Relaxed structures: Cd4SSe3

Films of Cd4SSe3 with (010) faces were cut to different thicknesses. Each has the bulk's composition, and bare surfaces. Indices refer to the conventional cell of the ordered crystal (C2/m). On the cubic axes of the simpler crystal in which S and Se aren't told apart, (010) is of the type {110}. The in-plane lattice was held at the bulk's, and all atoms relaxed.

Cd4SSe3 (C2/m), relaxed in PBEsol:
{"group": "C2/m", "cell": {"a": 13.074, "b": 3.933, "c": 6.833, "beta": 100.07}, "sites": [["Cd", "4i", 0.1202, 0, 0.3819], ["Cd", "4i", 0.1248, 0.5, 0.8663], ["S", "2d", 0, 0.5, 0.5], ["Se", "2a", 0, 0, 0], ["Se", "4i", 0.2496, 0.5, 0.2527]]}

The (010) surface of Cd4SSe3 (C2/m), 3.9 Å film, relaxed in r2SCAN:
16
Lattice="6.8983 -0.0005 0 -2.3062 12.9976 0 0 0 14.9657" pbc="T T F"
Se -1.153 6.499 6.102
Se 1.148 3.136 6.276
Se 3.444 9.861 6.276
S 3.449 0 6.659
Cd 3.454 4.821 6.864
Cd 1.138 8.176 6.864
Cd 5.691 1.562 7.175
Cd -1.098 11.435 7.175
Cd 0.055 4.936 7.791
Cd 4.537 8.061 7.791
Cd 2.291 1.677 8.101
Cd 2.301 11.32 8.101
S 2.296 6.499 8.307
Se 4.597 3.362 8.69
Se -0.005 9.635 8.69
Se 0 0 8.863

The (010) surface of Cd4SSe3 (C2/m), 3.9 Å film, relaxed in PBEsol:
16
Lattice="6.8333 -0.001 0 -2.2856 12.873 0 0 0 14.9657" pbc="T T F"
Se -1.143 6.436 6.104
Se 1.135 3.1 6.282
Se 3.413 9.772 6.282
S 3.417 -0.001 6.67
Cd 3.421 4.772 6.856
Cd 1.127 8.1 6.856
Cd 5.638 1.546 7.173
Cd -1.09 11.326 7.173
Cd 0.052 4.889 7.793
Cd 4.495 7.982 7.793
Cd 2.27 1.663 8.11
Cd 2.278 11.209 8.11
S 2.274 6.436 8.296
Se 4.555 3.335 8.683
Se -0.008 9.537 8.683
Se 0 0 8.862

The (010) surface of Cd4SSe3 (C2/m), 5.9 Å film, relaxed in r2SCAN:
24
Lattice="6.8983 -0.0005 0 -2.3062 12.9976 0 0 0 16.9313" pbc="T T F"
Se 1.163 3.248 6.458
Se -1.153 6.499 6.471
Se 3.429 9.749 6.458
S 3.449 0 6.573
Cd 5.621 1.564 6.614
Cd 3.387 4.916 6.627
Cd 1.205 8.082 6.627
Cd -1.029 11.433 6.614
Se 0 0 8.466
Cd 2.312 1.622 8.466
Se 4.613 3.275 8.466
Cd 0.041 4.885 8.466
S 2.296 6.499 8.466
Cd 4.551 8.112 8.466
Se -0.021 9.723 8.466
Cd 2.28 11.375 8.466
Cd 5.621 1.564 10.318
Cd 3.387 4.916 10.304
Cd 1.205 8.082 10.304
Cd -1.029 11.433 10.318
S 3.449 0 10.358
Se 1.163 3.248 10.474
Se -1.153 6.499 10.461
Se 3.429 9.749 10.474

The (010) surface of Cd4SSe3 (C2/m), 5.9 Å film, relaxed in PBEsol:
24
Lattice="6.8333 -0.001 0 -2.2856 12.873 0 0 0 16.9313" pbc="T T F"
Se 1.129 3.214 6.488
Se -1.143 6.436 6.497
Se 3.418 9.658 6.488
S 3.417 -0.001 6.594
Cd 5.575 1.555 6.62
Cd 3.348 4.87 6.636
Cd 1.2 8.002 6.636
Cd -1.027 11.316 6.62
Se 0 0 8.466
Cd 2.294 1.594 8.466
Se 4.555 3.25 8.466
Cd 0.036 4.839 8.466
S 2.274 6.436 8.466
Cd 4.511 8.033 8.466
Se -0.007 9.622 8.466
Cd 2.254 11.278 8.466
S 3.417 -0.001 10.337
Cd 5.575 1.555 10.311
Cd 3.348 4.87 10.296
Cd 1.2 8.002 10.296
Cd -1.027 11.316 10.311
Se 1.129 3.214 10.443
Se -1.143 6.436 10.434
Se 3.418 9.658 10.443

The (010) surface of Cd4SSe3 (C2/m), 7.9 Å film, relaxed in r2SCAN:
32
Lattice="6.8983 -0.0005 0 -2.3062 12.9976 0 0 0 18.897" pbc="T T F"
Se 1.165 3.216 6.284
Se -1.153 6.499 6.316
Se 3.427 9.781 6.284
S 3.449 0 6.481
Cd 5.682 1.582 6.785
Cd 3.417 4.889 6.808
Cd 1.175 8.109 6.808
Cd -1.09 11.415 6.785
Cd 2.307 1.618 8.111
Cd 0.056 4.877 8.065
Cd 4.536 8.12 8.065
Cd 2.285 11.379 8.111
S 2.296 6.499 8.431
Se 0 0 8.528
Se 4.595 3.246 8.535
Se -0.003 9.751 8.535
Se 1.15 3.252 10.362
Se -1.153 6.499 10.369
Se 3.442 9.745 10.362
S 3.449 0 10.466
Cd 5.689 1.621 10.832
Cd 3.438 4.88 10.786
Cd 1.154 8.117 10.786
Cd -1.097 11.376 10.832
Cd 2.328 1.61 12.089
Cd 0.063 4.916 12.112
Cd 4.529 8.081 12.112
Cd 2.264 11.387 12.089
S 2.296 6.499 12.416
Se 0 0 12.581
Se 4.58 3.282 12.613
Se 0.012 9.715 12.613

The (010) surface of Cd4SSe3 (C2/m), 7.9 Å film, relaxed in PBEsol:
32
Lattice="6.8333 -0.001 0 -2.2856 12.873 0 0 0 18.897" pbc="T T F"
Se 1.155 3.179 6.33
Se 3.393 9.693 6.33
Se -1.143 6.436 6.36
S 3.417 -0.001 6.514
Cd 5.63 1.564 6.807
Cd 3.381 4.839 6.838
Cd 1.167 8.033 6.838
Cd -1.082 11.308 6.807
Cd 2.292 1.594 8.15
Cd 0.057 4.829 8.101
Cd 4.491 8.043 8.101
Cd 2.256 11.278 8.15
S 2.274 6.436 8.467
Se 0 0 8.564
Se 4.555 3.212 8.566
Se -0.007 9.66 8.566
Se 1.136 3.223 10.331
Se -1.143 6.436 10.333
Se 3.412 9.648 10.331
S 3.417 -0.001 10.43
Cd 3.399 4.841 10.747
Cd 1.149 8.03 10.747
Cd 5.634 1.606 10.796
Cd -1.086 11.266 10.796
Cd 2.309 1.596 12.059
Cd 0.061 4.871 12.09
Cd 4.487 8 12.09
Cd 2.238 11.276 12.059
S 2.274 6.436 12.383
Se 0 0 12.537
Se 4.535 3.257 12.567
Se 0.012 9.615 12.567

The (010) surface of Cd4SSe3 (C2/m), 9.8 Å film, relaxed in r2SCAN:
40
Lattice="6.8983 -0.0005 0 -2.3062 12.9976 0 0 0 20.8626" pbc="T T F"
Se 1.193 3.233 6.398
Se -1.153 6.499 6.395
Se 3.399 9.764 6.398
S 3.449 0 6.563
Cd 5.633 1.568 6.661
Cd 3.396 4.901 6.67
Cd 1.196 8.096 6.67
Cd -1.041 11.429 6.661
Cd 2.322 1.62 8.332
Cd 0.044 4.887 8.264
Cd 4.548 8.11 8.264
Cd 2.271 11.377 8.332
Se 0 0 8.444
Se 4.625 3.272 8.445
S 2.296 6.499 8.429
Se -0.033 9.725 8.445
S 3.449 0 10.431
Cd 5.65 1.594 10.431
Se 1.185 3.26 10.431
Cd 3.381 4.962 10.431
Se -1.153 6.499 10.431
Cd 1.211 8.035 10.431
Se 3.407 9.737 10.431
Cd -1.057 11.403 10.431
Se 0 0 12.418
Se 4.625 3.272 12.418
S 2.296 6.499 12.433
Se -0.033 9.725 12.418
Cd 2.322 1.62 12.531
Cd 2.271 11.377 12.531
Cd 0.044 4.887 12.598
Cd 4.548 8.11 12.598
Cd 5.633 1.568 14.201
Cd 3.396 4.901 14.193
Cd 1.196 8.096 14.193
Cd -1.041 11.429 14.201
S 3.449 0 14.299
Se 1.193 3.233 14.464
Se -1.153 6.499 14.467
Se 3.399 9.764 14.464

The (010) surface of Cd4SSe3 (C2/m), 9.8 Å film, relaxed in PBEsol:
40
Lattice="6.8333 -0.001 0 -2.2856 12.873 0 0 0 20.8626" pbc="T T F"
Se 1.16 3.19 6.459
Se -1.143 6.436 6.457
Se 3.388 9.682 6.459
S 3.417 -0.001 6.6
Cd 5.591 1.565 6.684
Cd 3.359 4.856 6.698
Cd 1.189 8.016 6.698
Cd -1.043 11.307 6.684
Cd 0.041 4.837 8.31
Cd 4.506 8.035 8.31
Cd 2.306 1.588 8.36
Cd 2.242 11.284 8.36
Se 0 0 8.469
Se 4.561 3.244 8.471
S 2.274 6.436 8.454
Se -0.013 9.628 8.471
S 3.417 -0.001 10.431
Cd 5.605 1.579 10.431
Se 1.148 3.23 10.431
Cd 3.345 4.91 10.431
Se -1.143 6.436 10.431
Cd 1.203 7.962 10.431
Se 3.4 9.642 10.431
Cd -1.058 11.293 10.431
Se 0 0 12.394
Se 4.561 3.244 12.392
S 2.274 6.436 12.409
Se -0.013 9.628 12.392
Cd 2.306 1.588 12.503
Cd 2.242 11.284 12.503
Cd 0.041 4.837 12.552
Cd 4.506 8.035 12.552
Cd 5.591 1.565 14.179
Cd 3.359 4.856 14.164
Cd 1.189 8.016 14.164
Cd -1.043 11.307 14.179
S 3.417 -0.001 14.263
Se 1.16 3.19 14.404
Se -1.143 6.436 14.405
Se 3.388 9.682 14.404
